Relaxed structures: IrRh2CoAl4

Films of IrRh2CoAl4 with (10-10) faces were cut to different thicknesses. Each has the bulk's composition, and bare surfaces. Indices refer to the conventional cell of the ordered crystal (R-3m). On the cubic axes of the simpler crystal in which Co and Ir aren't told apart, (10-10) is of the type {211}. The in-plane lattice was held at the bulk's, and all atoms relaxed.

The (10-10) surface of IrRh2CoAl4 (R-3m), 3.6 Å film, spin-polarized, relaxed in r2SCAN:
24
Lattice="4.1704 0 0 0 20.4531 0 0 0 15.4047" pbc="T T F"
Al 2.085 14.559 6.157
Ir 2.085 17.033 6.337
Al 2.085 19.532 6.317
Al 2.085 4.139 6.524
Rh 2.085 1.584 6.71
Al 2.085 9.638 6.734
Co 2.085 7.109 6.78
Rh 2.085 12.227 6.916
Al 0 16.183 7.376
Rh 0 18.757 7.602
Al 0 0.831 7.672
Ir 0 3.409 7.702
Al 0 5.987 7.732
Co 0 13.635 7.702
Rh 0 8.513 7.803
Al 0 11.088 8.028
Rh 2.085 15.044 8.489
Co 2.085 20.162 8.625
Rh 2.085 5.233 8.695
Al 2.085 17.633 8.67
Al 2.085 2.679 8.881
Al 2.085 7.739 9.088
Ir 2.085 10.238 9.067
Al 2.085 12.712 9.247

The (10-10) surface of IrRh2CoAl4 (R-3m), 3.6 Å film, spin-polarized, relaxed in PBEsol:
24
Lattice="4.165 0 0 0 20.4143 0 0 0 15.4047" pbc="T T F"
Al 2.083 19.557 6.4
Al 2.083 4.273 6.54
Al 2.083 9.342 6.545
Al 2.083 14.498 6.453
Rh 2.083 1.697 6.598
Ir 2.083 17.056 6.601
Rh 2.083 12.049 6.658
Co 2.083 6.906 6.778
Al 0 0.844 7.632
Al 0 16.137 7.642
Ir 0 3.402 7.702
Rh 0 8.465 7.739
Co 0 13.61 7.702
Rh 0 18.754 7.665
Al 0 5.96 7.772
Al 0 11.082 7.763
Co 2.083 20.313 8.627
Rh 2.083 15.17 8.747
Rh 2.083 5.108 8.807
Ir 2.083 10.163 8.804
Al 2.083 2.532 8.865
Al 2.083 17.877 8.86
Al 2.083 7.662 9.005
Al 2.083 12.721 8.952

The (10-10) surface of IrRh2CoAl4 (R-3m), 4.8 Å film, spin-polarized, relaxed in r2SCAN:
32
Lattice="4.1704 0 0 0 20.4531 0 0 0 16.607" pbc="T T F"
Rh 2.085 1.723 6.487
Al 2.085 4.333 6.501
Al 2.085 19.637 6.461
Al 2.085 14.578 6.633
Ir 2.085 17.099 6.618
Al 2.085 9.538 6.685
Rh 2.085 12.092 6.771
Co 2.085 7.073 6.852
Al 0 5.911 7.342
Al 0 0.845 7.456
Ir 0 3.445 7.515
Al 0 16.213 7.645
Rh 0 18.82 7.582
Rh 0 8.491 7.674
Al 0 11.138 7.765
Co 0 13.645 7.782
Al 2.085 2.498 8.842
Co 2.085 20.444 8.825
Rh 2.085 5.145 8.933
Rh 2.085 15.269 9.025
Al 2.085 17.876 8.962
Ir 2.085 10.19 9.092
Al 2.085 12.791 9.151
Al 2.085 7.725 9.265
Rh 0 1.543 9.836
Co 0 6.562 9.755
Al 0 4.098 9.922
Ir 0 16.99 9.989
Al 0 19.511 9.974
Al 0 9.303 10.106
Rh 0 11.912 10.12
Al 0 14.452 10.146

The (10-10) surface of IrRh2CoAl4 (R-3m), 4.8 Å film, spin-polarized, relaxed in PBEsol (doubtful: this method may have relaxed the cell to another structure than the given one):
32
Lattice="4.165 0 0 0 20.4143 0 0 0 16.607" pbc="T T F"
Al 2.083 19.646 6.521
Rh 2.083 1.806 6.608
Al 2.083 4.396 6.62
Al 2.083 9.414 6.587
Al 2.083 14.519 6.641
Ir 2.083 17.088 6.637
Rh 2.083 12.027 6.68
Al 0 6.018 6.922
Co 2.083 7.01 7.366
Rh 0 8.55 7.536
Al 0 0.899 7.572
Ir 0 3.539 7.613
Al 0 11.116 7.638
Al 0 16.16 7.627
Rh 0 18.801 7.585
Co 0 13.629 7.756
Co 2.083 20.394 8.851
Al 2.083 2.494 8.969
Ir 2.083 10.07 8.994
Al 2.083 12.711 9.035
Rh 2.083 15.223 9.022
Al 2.083 17.863 8.98
Rh 2.083 5.059 9.071
Co 0 6.599 9.241
Al 2.083 7.592 9.685
Rh 0 1.583 9.927
Al 0 4.196 10.02
Al 0 9.213 9.987
Rh 0 11.803 9.999
Ir 0 16.936 9.97
Al 0 19.505 9.966
Al 0 14.378 10.086

The (10-10) surface of IrRh2CoAl4 (R-3m), 6.0 Å film, spin-polarized, relaxed in r2SCAN:
40
Lattice="4.1704 0 0 0 20.4531 0 0 0 17.8094" pbc="T T F"
Al 2.085 4.334 6.481
Al 2.085 9.413 6.524
Rh 2.085 1.716 6.609
Co 2.085 6.959 6.637
Rh 2.085 12.036 6.608
Al 2.085 14.542 6.554
Al 2.085 19.644 6.574
Ir 2.085 17.082 6.669
Ir 0 3.475 7.605
Al 0 6 7.587
Rh 0 8.52 7.634
Al 0 0.864 7.677
Al 0 11.141 7.665
Co 0 13.666 7.73
Al 0 16.22 7.72
Rh 0 18.815 7.687
Co 2.085 0 8.905
Al 2.085 2.538 8.864
Rh 2.085 5.184 8.852
Al 2.085 7.68 8.918
Ir 2.085 10.227 8.905
Al 2.085 12.773 8.892
Al 2.085 17.915 8.946
Rh 2.085 15.269 8.957
Rh 0 1.638 10.122
Al 0 4.234 10.09
Co 0 6.787 10.079
Al 0 9.313 10.145
Al 0 19.589 10.133
Rh 0 11.933 10.176
Al 0 14.454 10.222
Ir 0 16.979 10.205
Ir 2.085 3.371 11.14
Al 2.085 0.809 11.236
Rh 2.085 8.417 11.201
Co 2.085 13.494 11.173
Rh 2.085 18.738 11.2
Al 2.085 5.911 11.255
Al 2.085 11.04 11.285
Al 2.085 16.119 11.329

The (10-10) surface of IrRh2CoAl4 (R-3m), 6.0 Å film, spin-polarized, relaxed in PBEsol:
40
Lattice="4.165 0 0 0 20.4143 0 0 0 17.8094" pbc="T T F"
Al 2.083 4.358 6.497
Al 2.083 9.386 6.52
Rh 2.083 1.752 6.627
Rh 2.083 12.021 6.626
Al 2.083 14.51 6.553
Al 2.083 19.637 6.574
Co 2.083 6.923 6.695
Ir 2.083 17.082 6.654
Ir 0 3.484 7.635
Al 0 6.027 7.631
Rh 0 8.539 7.637
Al 0 0.878 7.689
Al 0 11.144 7.665
Co 0 13.671 7.721
Al 0 16.161 7.672
Rh 0 18.792 7.678
Co 2.083 0 8.905
Al 2.083 2.527 8.883
Rh 2.083 5.147 8.876
Al 2.083 7.644 8.916
Ir 2.083 10.207 8.905
Al 2.083 12.771 8.893
Rh 2.083 15.268 8.934
Al 2.083 17.887 8.926
Rh 0 1.622 10.132
Al 0 4.254 10.137
Co 0 6.744 10.089
Al 0 9.271 10.145
Al 0 19.537 10.12
Rh 0 11.876 10.172
Al 0 14.387 10.178
Ir 0 16.931 10.174
Co 2.083 13.492 11.114
Al 2.083 0.777 11.236
Ir 2.083 3.332 11.156
Rh 2.083 8.393 11.183
Rh 2.083 18.663 11.183
Al 2.083 5.904 11.257
Al 2.083 11.028 11.29
Al 2.083 16.056 11.313
